Monoclinic ZnPtAg3 from first principles

ZnPtAg3 was modelled from Au2Ag3 (C2/m) by replacing 50% of the Au by Zn in an ordered pattern, then rearranging the Zn and Au atoms into a pattern of space group Cm, then replacing Au by Pt.

How was it computed?
We optimised the atoms and lattice with plane-wave r2SCAN in our DFT code, keeping the symmetry. For comparison we relaxed it with PBEsol (our DFT code) and the machine-learned potential PET-MAD-S 1.6.

Computing times, on virtual CPUs of a shared Intel Xeon server
Method | k-points | One run
r2SCAN (our DFT code) | 6×6×6 | 2.9 min on 8 CPUs
r2SCAN (VASP) | 6×6×6 | not given
PBEsol (our DFT code) | 6×6×6 | 3.6 min on 4 CPUs
HSE06 (our DFT code) | 6×6×6 | 3.8 min on 16 CPUs
HSEsol (our DFT code) | 6×6×6 | 4.3 min on 16 CPUs
PET-MAD-S 1.6 | n/a | under 1 s on 1 CPU
One run is the wall time to compute the 15-atom cell from scratch, at fixed geometry with those k-points, plus any analysis of its bands, orbitals and charges, which differs between methods.

The density of states is a broadened average over interpolated bands, and can be 20% or more from the value at the Fermi level itself.

What does the calculation predict?
Formation energy (eV/atom): r2SCAN gives −0.074, PBEsol gives −0.068, PET-MAD-S 1.6 gives −0.083
Volume per atom (Å³): r2SCAN gives 16.16, PBEsol gives 15.70, PET-MAD-S 1.6 gives 16.21
Bulk modulus (GPa): PET-MAD-S 1.6 gives 110
Density of states within 0.4 eV of E_F (states/eV per atom): r2SCAN gives 0.30, PBEsol gives 0.32

It has no band gap in r2SCAN. It has none in HSE06 or HSEsol either.

What is known of its stability?
At 0 K, PET-MAD-S 1.6 finds no imaginary vibration in a supercell of 60 atoms.

Where are the atoms?
The crystal is monoclinic (Cm). Its primitive cell in POSCAR format:
ZnPtAg3
1.0
-4.3534 0 4.4894
4.3752 0 4.4564
4.3643 6.2084 -0.0165
Ag Zn Pt
9 3 3
Direct
0.0102 0.9994 0.0041
0.3394 0.6702 0.6626
0.6668 0.3313 0.3333
0.7964 0.3961 0.0021
0.1277 0.0649 0.6646
0.4668 0.7517 0.3333
0.2147 0.5874 0.005
0.543 0.259 0.6617
0.869 0.9301 0.3333
0.391 0.1935 0.9797
0.7447 0.8399 0.687
0.2606 0.1515 0.3333
0.0724 0.5235 0.3333
0.6044 0.8114 0.9959
0.9419 0.4739 0.6708